Relaxed structures: WPb2

Films of WPb2 with (0001) faces were cut to different thicknesses. Each has the bulk's composition, and bare surfaces. The in-plane lattice was held at the bulk's, and all atoms relaxed.

The (0001) surface of WPb2 (P6222), 5.0 Å film, relaxed in PBEsol (Quantum ESPRESSO):
6
Lattice="5.4491 0 0 -2.7245 4.719 0 0 0 15.5179" pbc="T T F"
Pb 4.087 0.66 6.148
Pb -1.362 4.059 6.148
W 1.362 2.36 7.153
W -1.362 2.36 8.364
Pb 1.362 0.66 9.37
Pb 1.362 4.059 9.37

The (0001) surface of WPb2 (P6222), 7.6 Å film, relaxed in PBEsol (Quantum ESPRESSO):
9
Lattice="5.4491 0 0 -2.7245 4.719 0 0 0 18.0358" pbc="T T F"
Pb 4.066 0.873 6.26
Pb -1.341 3.846 6.26
W 1.362 2.36 6.825
Pb 1.324 0.765 9.018
W -1.362 2.36 9.018
Pb 1.4 3.954 9.018
W 2.725 0 11.211
Pb -0.064 1.634 11.776
Pb 2.789 3.085 11.776

The (0001) surface of WPb2 (P6222), 10.1 Å film, relaxed in PBEsol (Quantum ESPRESSO):
12
Lattice="5.4491 0 0 -2.7245 4.719 0 0 0 20.5538" pbc="T T F"
Pb 4.08 0.871 6.246
Pb -1.356 3.848 6.246
W 1.362 2.36 6.911
Pb 1.404 0.698 9.043
W -1.362 2.36 8.984
Pb 1.321 4.022 9.043
Pb -0.098 1.564 11.511
Pb 2.822 3.155 11.511
W 2.725 0 11.57
W 1.362 2.36 13.642
Pb 4.01 0.75 14.307
Pb -1.286 3.969 14.307

The (0001) surface of WPb2 (P6222), 12.6 Å film, relaxed in PBEsol (Quantum ESPRESSO):
15
Lattice="5.4491 0 0 -2.7245 4.719 0 0 0 23.0717" pbc="T T F"
Pb 4.082 0.873 6.236
Pb -1.357 3.846 6.236
W 1.362 2.36 6.937
Pb 1.387 0.662 9.027
W -1.362 2.36 9
Pb 1.337 4.057 9.027
W 2.725 0 11.536
Pb 0 1.651 11.536
Pb 2.725 3.068 11.536
Pb 4.062 0.662 14.044
Pb -1.337 4.057 14.044
W 1.362 2.36 14.072
W -1.362 2.36 16.135
Pb 1.367 0.873 16.836
Pb 1.357 3.846 16.836
